Crystal record: Sr6GeN2 (C2/m)

The starting structure is a calculated one from the Alexandria database (agm003497901).

Method
Structure relaxed by r2SCAN in our DFT code. Also run on that structure: the hybrid HSE06 (our DFT code). Relaxed separately: PBEsol (our DFT code) and the machine-learned potential PET-OMat-S.

Computing times, on virtual CPUs of a shared AMD EPYC server
Method | k-points | One run
r2SCAN (our DFT code) | 7×7×4 | 63 s on 2 CPUs
r2SCAN (VASP) | 7×7×4 | not given
PBEsol (our DFT code) | 7×7×4 | 65 s on 1 CPU
r2SCAN+SOC (our DFT code) | 7×7×4 | 2.2 min on 2 CPUs
HSE06 (our DFT code) | 7×7×4 | 85 s on 8 CPUs
HSE12s (our DFT code) | 7×7×4 | 87 s on 8 CPUs
PET-OMat-S | n/a | under 1 s on 1 CPU
One run is the wall time to compute the 9-atom cell from scratch, at fixed geometry with those k-points, plus any analysis of its bands, orbitals and charges, which differs between methods.

HSE06 tends to make a metal's bands too wide and its moments too large, so a GGA is often nearer to measurement. The density of states is a broadened average over interpolated bands, and can be 20% or more from the value at the Fermi level itself.

Properties
Property | r2SCAN | HSE06 | PBEsol | PET-OMat-S
Formation energy (eV/atom) | −0.576 | n/a | −0.513 | −0.487
Volume per atom (Å³) | 31.67 | n/a | 30.60 | 31.98
Bulk modulus (GPa) | n/a | n/a | 32 | 29
Density of states at E_F (states/eV per atom) | 0.52 | 0.42 | 0.57 | n/a
Shear modulus (GPa) | n/a | n/a | 18 | 16
Debye temperature from elasticity (K) | n/a | n/a | 230 | 222
Highest phonon at Γ (cm⁻¹) | n/a | n/a | 349 | 331

It has no band gap in r2SCAN. It has none in HSE06 or HSE12s either.

Stability
At 0 K, PBEsol finds no imaginary vibration at the zone centre.

Structure
data_Sr6GeN2
_symmetry_space_group_name_H-M 'C2/m'
_symmetry_Int_Tables_number 12
_cell_length_a 13.447
_cell_length_b 5.334
_cell_length_c 9.414
_cell_angle_alpha 90
_cell_angle_beta 122.4
_cell_angle_gamma 90
loop_
_atom_site_label
_atom_site_fract_x
_atom_site_fract_y
_atom_site_fract_z
N1 0.1782 0 0.5828
Ge1 0 0 0
Sr1 0.0242 0 0.6852
Sr2 0.2879 0 0.4183
Sr3 0.6606 0 0.1083